Relaxed structures: Ti2Ru4PtAl3

A uniaxial stress strained Ti2Ru4PtAl3 along [0001]. Positive strain is tensile. The atoms and the rest of the lattice relaxed, so that the only stress is the imposed one.

Ti2Ru4PtAl3 (R3m), relaxed in PBE (Quantum ESPRESSO):
{"group": "R3m", "cell": {"a": 4.308, "c": 26.334}, "sites": [["Al", "3a", 0, 0, 0.3997], ["Al", "3a", 0, 0, 0.6018], ["Al", "3a", 0, 0, 0.7983], ["Pt", "3a", 0, 0, 0.9001], ["Ru", "3a", 0, 0, 0.1007], ["Ru", "3a", 0, 0, 0.2988], ["Ru", "3a", 0, 0, 0.5005], ["Ru", "3a", 0, 0, 0.7002], ["Ti", "3a", 0, 0, 0.0029], ["Ti", "3a", 0, 0, 0.197]]}

Ti2Ru4PtAl3 (R3m), relaxed in r2SCAN+rVV10 (VASP):
{"group": "R3m", "cell": {"a": 4.277, "c": 26.164}, "sites": [["Al", "3a", 0, 0, 0.2019], ["Al", "3a", 0, 0, 0.3983], ["Al", "3a", 0, 0, 0.5999], ["Pt", "3a", 0, 0, 0.1], ["Ru", "3a", 0, 0, 0.2999], ["Ru", "3a", 0, 0, 0.4993], ["Ru", "3a", 0, 0, 0.7012], ["Ru", "3a", 0, 0, 0.8993], ["Ti", "3a", 0, 0, 0.8029], ["Ti", "3a", 0, 0, 0.9973]]}

Ti2Ru4PtAl3 (R3m), relaxed in LDA (SIESTA):
{"group": "R3m", "cell": {"a": 4.243, "c": 25.901}, "sites": [["Al", "3a", 0, 0, 0.3999], ["Al", "3a", 0, 0, 0.6016], ["Al", "3a", 0, 0, 0.7983], ["Pt", "3a", 0, 0, 0.9001], ["Ru", "3a", 0, 0, 0.1007], ["Ru", "3a", 0, 0, 0.2988], ["Ru", "3a", 0, 0, 0.5006], ["Ru", "3a", 0, 0, 0.7001], ["Ti", "3a", 0, 0, 0.0028], ["Ti", "3a", 0, 0, 0.1971]]}

Ti2Ru4PtAl3 (R3m), -3% uniaxial strain along [0001], relaxed in r2SCAN (VASP):
{"group": "R3m", "cell": {"a": 4.32, "c": 25.414}, "sites": [["Al", "3a", 0, 0, 0.3998], ["Al", "3a", 0, 0, 0.6015], ["Al", "3a", 0, 0, 0.7985], ["Pt", "3a", 0, 0, 0.8998], ["Ru", "3a", 0, 0, 0.1007], ["Ru", "3a", 0, 0, 0.2987], ["Ru", "3a", 0, 0, 0.5003], ["Ru", "3a", 0, 0, 0.7003], ["Ti", "3a", 0, 0, 0.0031], ["Ti", "3a", 0, 0, 0.1973]]}

Ti2Ru4PtAl3 (R3m), -3% uniaxial strain along [0001], relaxed in PBE (Quantum ESPRESSO):
{"group": "R3m", "cell": {"a": 4.345, "c": 25.544}, "sites": [["Al", "3a", 0, 0, 0.3995], ["Al", "3a", 0, 0, 0.6015], ["Al", "3a", 0, 0, 0.7988], ["Pt", "3a", 0, 0, 0.8999], ["Ru", "3a", 0, 0, 0.1007], ["Ru", "3a", 0, 0, 0.2987], ["Ru", "3a", 0, 0, 0.5002], ["Ru", "3a", 0, 0, 0.7003], ["Ti", "3a", 0, 0, 0.0032], ["Ti", "3a", 0, 0, 0.1973]]}

Ti2Ru4PtAl3 (R3m), -3% uniaxial strain along [0001], relaxed in r2SCAN+rVV10 (VASP):
{"group": "R3m", "cell": {"a": 4.313, "c": 25.379}, "sites": [["Al", "3a", 0, 0, 0.3998], ["Al", "3a", 0, 0, 0.6014], ["Al", "3a", 0, 0, 0.7986], ["Pt", "3a", 0, 0, 0.8998], ["Ru", "3a", 0, 0, 0.1007], ["Ru", "3a", 0, 0, 0.2987], ["Ru", "3a", 0, 0, 0.5003], ["Ru", "3a", 0, 0, 0.7002], ["Ti", "3a", 0, 0, 0.003], ["Ti", "3a", 0, 0, 0.1974]]}

Ti2Ru4PtAl3 (R3m), -3% uniaxial strain along [0001], relaxed in LDA (SIESTA):
{"group": "R3m", "cell": {"a": 4.28, "c": 25.124}, "sites": [["Al", "3a", 0, 0, 0.3996], ["Al", "3a", 0, 0, 0.6013], ["Al", "3a", 0, 0, 0.7986], ["Pt", "3a", 0, 0, 0.8999], ["Ru", "3a", 0, 0, 0.1008], ["Ru", "3a", 0, 0, 0.2987], ["Ru", "3a", 0, 0, 0.5003], ["Ru", "3a", 0, 0, 0.7001], ["Ti", "3a", 0, 0, 0.0031], ["Ti", "3a", 0, 0, 0.1975]]}

Ti2Ru4PtAl3 (R3m), -1.5% uniaxial strain along [0001], relaxed in r2SCAN (VASP):
{"group": "R3m", "cell": {"a": 4.301, "c": 25.807}, "sites": [["Al", "3a", 0, 0, 0.4], ["Al", "3a", 0, 0, 0.6016], ["Al", "3a", 0, 0, 0.7983], ["Pt", "3a", 0, 0, 0.8999], ["Ru", "3a", 0, 0, 0.1007], ["Ru", "3a", 0, 0, 0.2988], ["Ru", "3a", 0, 0, 0.5005], ["Ru", "3a", 0, 0, 0.7002], ["Ti", "3a", 0, 0, 0.0029], ["Ti", "3a", 0, 0, 0.1972]]}

Ti2Ru4PtAl3 (R3m), -1.5% uniaxial strain along [0001], relaxed in PBE (Quantum ESPRESSO):
{"group": "R3m", "cell": {"a": 4.326, "c": 25.939}, "sites": [["Al", "3a", 0, 0, 0.3996], ["Al", "3a", 0, 0, 0.6016], ["Al", "3a", 0, 0, 0.7986], ["Pt", "3a", 0, 0, 0.9], ["Ru", "3a", 0, 0, 0.1007], ["Ru", "3a", 0, 0, 0.2987], ["Ru", "3a", 0, 0, 0.5003], ["Ru", "3a", 0, 0, 0.7003], ["Ti", "3a", 0, 0, 0.003], ["Ti", "3a", 0, 0, 0.1971]]}

Ti2Ru4PtAl3 (R3m), -1.5% uniaxial strain along [0001], relaxed in r2SCAN+rVV10 (VASP):
{"group": "R3m", "cell": {"a": 4.295, "c": 25.772}, "sites": [["Al", "3a", 0, 0, 0.4], ["Al", "3a", 0, 0, 0.6016], ["Al", "3a", 0, 0, 0.7983], ["Pt", "3a", 0, 0, 0.8999], ["Ru", "3a", 0, 0, 0.1007], ["Ru", "3a", 0, 0, 0.2987], ["Ru", "3a", 0, 0, 0.5005], ["Ru", "3a", 0, 0, 0.7002], ["Ti", "3a", 0, 0, 0.0028], ["Ti", "3a", 0, 0, 0.1972]]}

Ti2Ru4PtAl3 (R3m), -1.5% uniaxial strain along [0001], relaxed in LDA (SIESTA):
{"group": "R3m", "cell": {"a": 4.262, "c": 25.513}, "sites": [["Al", "3a", 0, 0, 0.3998], ["Al", "3a", 0, 0, 0.6015], ["Al", "3a", 0, 0, 0.7985], ["Pt", "3a", 0, 0, 0.9], ["Ru", "3a", 0, 0, 0.1007], ["Ru", "3a", 0, 0, 0.2987], ["Ru", "3a", 0, 0, 0.5004], ["Ru", "3a", 0, 0, 0.7001], ["Ti", "3a", 0, 0, 0.0029], ["Ti", "3a", 0, 0, 0.1973]]}

Ti2Ru4PtAl3 (R3m), +1.5% uniaxial strain along [0001], relaxed in r2SCAN (VASP):
{"group": "R3m", "cell": {"a": 4.265, "c": 26.593}, "sites": [["Al", "3a", 0, 0, 0.2022], ["Al", "3a", 0, 0, 0.3981], ["Al", "3a", 0, 0, 0.5998], ["Pt", "3a", 0, 0, 0.0998], ["Ru", "3a", 0, 0, 0.2999], ["Ru", "3a", 0, 0, 0.4992], ["Ru", "3a", 0, 0, 0.7012], ["Ru", "3a", 0, 0, 0.8993], ["Ti", "3a", 0, 0, 0.8031], ["Ti", "3a", 0, 0, 0.9974]]}

Ti2Ru4PtAl3 (R3m), +1.5% uniaxial strain along [0001], relaxed in PBE (Quantum ESPRESSO):
{"group": "R3m", "cell": {"a": 4.291, "c": 26.729}, "sites": [["Al", "3a", 0, 0, 0.3999], ["Al", "3a", 0, 0, 0.6019], ["Al", "3a", 0, 0, 0.7981], ["Pt", "3a", 0, 0, 0.9002], ["Ru", "3a", 0, 0, 0.1006], ["Ru", "3a", 0, 0, 0.2989], ["Ru", "3a", 0, 0, 0.5007], ["Ru", "3a", 0, 0, 0.7002], ["Ti", "3a", 0, 0, 0.0027], ["Ti", "3a", 0, 0, 0.1968]]}

Ti2Ru4PtAl3 (R3m), +1.5% uniaxial strain along [0001], relaxed in r2SCAN+rVV10 (VASP):
{"group": "R3m", "cell": {"a": 4.259, "c": 26.557}, "sites": [["Al", "3a", 0, 0, 0.2022], ["Al", "3a", 0, 0, 0.3981], ["Al", "3a", 0, 0, 0.5997], ["Pt", "3a", 0, 0, 0.0998], ["Ru", "3a", 0, 0, 0.2999], ["Ru", "3a", 0, 0, 0.4992], ["Ru", "3a", 0, 0, 0.7012], ["Ru", "3a", 0, 0, 0.8993], ["Ti", "3a", 0, 0, 0.8031], ["Ti", "3a", 0, 0, 0.9974]]}

Ti2Ru4PtAl3 (R3m), +1.5% uniaxial strain along [0001], relaxed in LDA (SIESTA):
{"group": "R3m", "cell": {"a": 4.225, "c": 26.29}, "sites": [["Al", "3a", 0, 0, 0.2019], ["Al", "3a", 0, 0, 0.3982], ["Al", "3a", 0, 0, 0.6], ["Pt", "3a", 0, 0, 0.0998], ["Ru", "3a", 0, 0, 0.3], ["Ru", "3a", 0, 0, 0.4992], ["Ru", "3a", 0, 0, 0.7012], ["Ru", "3a", 0, 0, 0.8993], ["Ti", "3a", 0, 0, 0.8031], ["Ti", "3a", 0, 0, 0.9973]]}

Ti2Ru4PtAl3 (R3m), +3% uniaxial strain along [0001], relaxed in r2SCAN (VASP):
{"group": "R3m", "cell": {"a": 4.249, "c": 26.986}, "sites": [["Al", "3a", 0, 0, 0.2025], ["Al", "3a", 0, 0, 0.3979], ["Al", "3a", 0, 0, 0.5997], ["Pt", "3a", 0, 0, 0.0997], ["Ru", "3a", 0, 0, 0.2999], ["Ru", "3a", 0, 0, 0.4991], ["Ru", "3a", 0, 0, 0.7011], ["Ru", "3a", 0, 0, 0.8993], ["Ti", "3a", 0, 0, 0.8033], ["Ti", "3a", 0, 0, 0.9975]]}

Ti2Ru4PtAl3 (R3m), +3% uniaxial strain along [0001], relaxed in PBE (Quantum ESPRESSO):
{"group": "R3m", "cell": {"a": 4.274, "c": 27.124}, "sites": [["Al", "3a", 0, 0, 0.3999], ["Al", "3a", 0, 0, 0.6021], ["Al", "3a", 0, 0, 0.7978], ["Pt", "3a", 0, 0, 0.9004], ["Ru", "3a", 0, 0, 0.1007], ["Ru", "3a", 0, 0, 0.2989], ["Ru", "3a", 0, 0, 0.5009], ["Ru", "3a", 0, 0, 0.7001], ["Ti", "3a", 0, 0, 0.0026], ["Ti", "3a", 0, 0, 0.1966]]}

Ti2Ru4PtAl3 (R3m), +3% uniaxial strain along [0001], relaxed in r2SCAN+rVV10 (VASP):
{"group": "R3m", "cell": {"a": 4.242, "c": 26.949}, "sites": [["Al", "3a", 0, 0, 0.2025], ["Al", "3a", 0, 0, 0.398], ["Al", "3a", 0, 0, 0.5997], ["Pt", "3a", 0, 0, 0.0997], ["Ru", "3a", 0, 0, 0.3], ["Ru", "3a", 0, 0, 0.499], ["Ru", "3a", 0, 0, 0.7011], ["Ru", "3a", 0, 0, 0.8993], ["Ti", "3a", 0, 0, 0.8032], ["Ti", "3a", 0, 0, 0.9975]]}

Ti2Ru4PtAl3 (R3m), +3% uniaxial strain along [0001], relaxed in LDA (SIESTA):
{"group": "R3m", "cell": {"a": 4.208, "c": 26.678}, "sites": [["Al", "3a", 0, 0, 0.4001], ["Al", "3a", 0, 0, 0.6019], ["Al", "3a", 0, 0, 0.7978], ["Pt", "3a", 0, 0, 0.9003], ["Ru", "3a", 0, 0, 0.1007], ["Ru", "3a", 0, 0, 0.2989], ["Ru", "3a", 0, 0, 0.501], ["Ru", "3a", 0, 0, 0.7], ["Ti", "3a", 0, 0, 0.0026], ["Ti", "3a", 0, 0, 0.1967]]}

Ti2Ru4PtAl3 (R3m), +3% uniaxial strain along [0001], other dimensions held, relaxed in r2SCAN (VASP):
{"group": "R3m", "cell": {"a": 4.283, "c": 26.986}, "sites": [["Al", "3a", 0, 0, 0.4002], ["Al", "3a", 0, 0, 0.602], ["Al", "3a", 0, 0, 0.7976], ["Pt", "3a", 0, 0, 0.9003], ["Ru", "3a", 0, 0, 0.1007], ["Ru", "3a", 0, 0, 0.2989], ["Ru", "3a", 0, 0, 0.5009], ["Ru", "3a", 0, 0, 0.7], ["Ti", "3a", 0, 0, 0.0026], ["Ti", "3a", 0, 0, 0.1968]]}

Ti2Ru4PtAl3 (R3m), +3% uniaxial strain along [0001], other dimensions held, relaxed in PBE (Quantum ESPRESSO):
{"group": "R3m", "cell": {"a": 4.308, "c": 27.124}, "sites": [["Al", "3a", 0, 0, 0.3998], ["Al", "3a", 0, 0, 0.6021], ["Al", "3a", 0, 0, 0.7979], ["Pt", "3a", 0, 0, 0.9003], ["Ru", "3a", 0, 0, 0.1007], ["Ru", "3a", 0, 0, 0.2989], ["Ru", "3a", 0, 0, 0.5008], ["Ru", "3a", 0, 0, 0.7001], ["Ti", "3a", 0, 0, 0.0027], ["Ti", "3a", 0, 0, 0.1966]]}

Ti2Ru4PtAl3 (R3m), +3% uniaxial strain along [0001], other dimensions held, relaxed in r2SCAN+rVV10 (VASP):
{"group": "R3m", "cell": {"a": 4.277, "c": 26.949}, "sites": [["Al", "3a", 0, 0, 0.4003], ["Al", "3a", 0, 0, 0.602], ["Al", "3a", 0, 0, 0.7976], ["Pt", "3a", 0, 0, 0.9003], ["Ru", "3a", 0, 0, 0.1007], ["Ru", "3a", 0, 0, 0.2988], ["Ru", "3a", 0, 0, 0.501], ["Ru", "3a", 0, 0, 0.7], ["Ti", "3a", 0, 0, 0.0026], ["Ti", "3a", 0, 0, 0.1968]]}

Ti2Ru4PtAl3 (R3m), +3% uniaxial strain along [0001], other dimensions held, relaxed in LDA (SIESTA):
{"group": "R3m", "cell": {"a": 4.243, "c": 26.678}, "sites": [["Al", "3a", 0, 0, 0.4], ["Al", "3a", 0, 0, 0.6019], ["Al", "3a", 0, 0, 0.7979], ["Pt", "3a", 0, 0, 0.9002], ["Ru", "3a", 0, 0, 0.1007], ["Ru", "3a", 0, 0, 0.2989], ["Ru", "3a", 0, 0, 0.5009], ["Ru", "3a", 0, 0, 0.7], ["Ti", "3a", 0, 0, 0.0026], ["Ti", "3a", 0, 0, 0.1968]]}
